Relaxed structures: Li2MnSiO4

One point defect at a time was put into Li2MnSiO4: O vacancy (site 1 of 3); O vacancy (site 3 of 3). The perfect cell has 32 atoms. Its lattice was held, and the atoms relaxed.

Li2MnSiO4 (Pmn21), spin-polarized, relaxed in HSE06:
{"group": "Pmn2_1", "cell": {"a": 6.292, "b": 5.363, "c": 4.978}, "sites": [["Li", "4b", 0.2494, 0.8312, 0.0019], ["Mn", "2a", 0, 0.6675, 0.4996], ["O", "2a", 0, 0.3138, 0.3372], ["O", "2a", 0, 0.6145, 0.913], ["O", "4b", 0.2126, 0.1796, 0.8963], ["Si", "2a", 0, 0.3211, 0.0088]]}

Li2MnSiO4 (Pmn21), spin-polarized, relaxed in PBEsol:
{"group": "Pmn2_1", "cell": {"a": 6.248, "b": 5.357, "c": 4.976}, "sites": [["Li", "4b", 0.2492, 0.8309, 0.0023], ["Mn", "2a", 0, 0.6688, 0.5009], ["O", "2a", 0, 0.3192, 0.3393], ["O", "2a", 0, 0.6181, 0.9084], ["O", "4b", 0.2149, 0.1797, 0.8966], ["Si", "2a", 0, 0.3242, 0.0087]]}

Li2MnSiO4 (Pmn21), spin-polarized, relaxed in r2SCAN+rVV10:
{"group": "Pmn2_1", "cell": {"a": 6.286, "b": 5.309, "c": 4.944}, "sites": [["Li", "4b", 0.2492, 0.8304, 0.0019], ["Mn", "2a", 0, 0.6734, 0.4992], ["O", "2a", 0, 0.3149, 0.34], ["O", "2a", 0, 0.6184, 0.9131], ["O", "4b", 0.2125, 0.1787, 0.895], ["Si", "2a", 0, 0.3219, 0.009]]}
